Co2FeCu7 (Pm)

Co2FeCu7 was modelled from CoCu4 (R-3m; itself made from Cu by substitution) by replacing 12.5% of the Cu by Fe in an ordered pattern.

How was it computed?
Structure relaxed by PBEsol in a DFT program. Relaxed separately: the machine-learned potential PET-OMat-S and r2SCAN.

Computing times, on virtual CPUs of a shared AMD EPYC server
Method | k-points | One run
PBEsol | 13×8×3 | 2.3 min on 2 CPUs
r2SCAN | 13×8×3 | 2.8 min on 2 CPUs
PET-OMat-S | n/a | under 1 s on 1 CPU
One run is the wall time to compute the 10-atom cell from scratch, at fixed geometry with those k-points, plus any analysis of its bands, orbitals and charges, which differs between methods.

Bulk Co2FeCu7 was computed with parallel spins. At its relaxed geometry under PBEsol, the lower of two antiparallel starts ends within 15 meV per magnetic atom, so the true order is left open.

Where are the atoms?
The crystal is monoclinic (Pm). Its primitive cell in JSON:
{"lattice_angstrom": [[-1.2475, -2.1607, 0.0], [-3.7657, 2.1742, 0.0026], [1.2609, -0.728, -10.2469]], "species": ["Co", "Co", "Fe", "Cu", "Cu", "Cu", "Cu", "Cu", "Cu", "Cu"], "fractional": [[0.0, 0.0029, 0.0037], [0.5, 0.5032, 0.0034], [0.5, 0.8964, 0.1903], [0.0, 0.3997, 0.1996], [0.0, 0.7997, 0.3977], [0.5, 0.2975, 0.399], [0.0, 0.1996, 0.6006], [0.5, 0.6997, 0.6007], [0.5, 0.1002, 0.8019], [0.0, 0.6011, 0.8031]]}

What does the calculation predict?
Method | Formation energy (eV/atom) | Spin moment per atom (μB) | Volume per atom (Å³) | Bulk modulus (GPa)
PBEsol | 0.073 | 0.55 | 11.12 | n/a
PET-OMat-S | 0.068 | n/a | 11.61 | 150
r2SCAN | 0.062 | 0.65 | 11.41 | n/a

It has no band gap in PBEsol.

What is known of its stability?
At 0 K, PBEsol finds no imaginary vibration at the zone centre. In PBEsol it is unstable against its elements.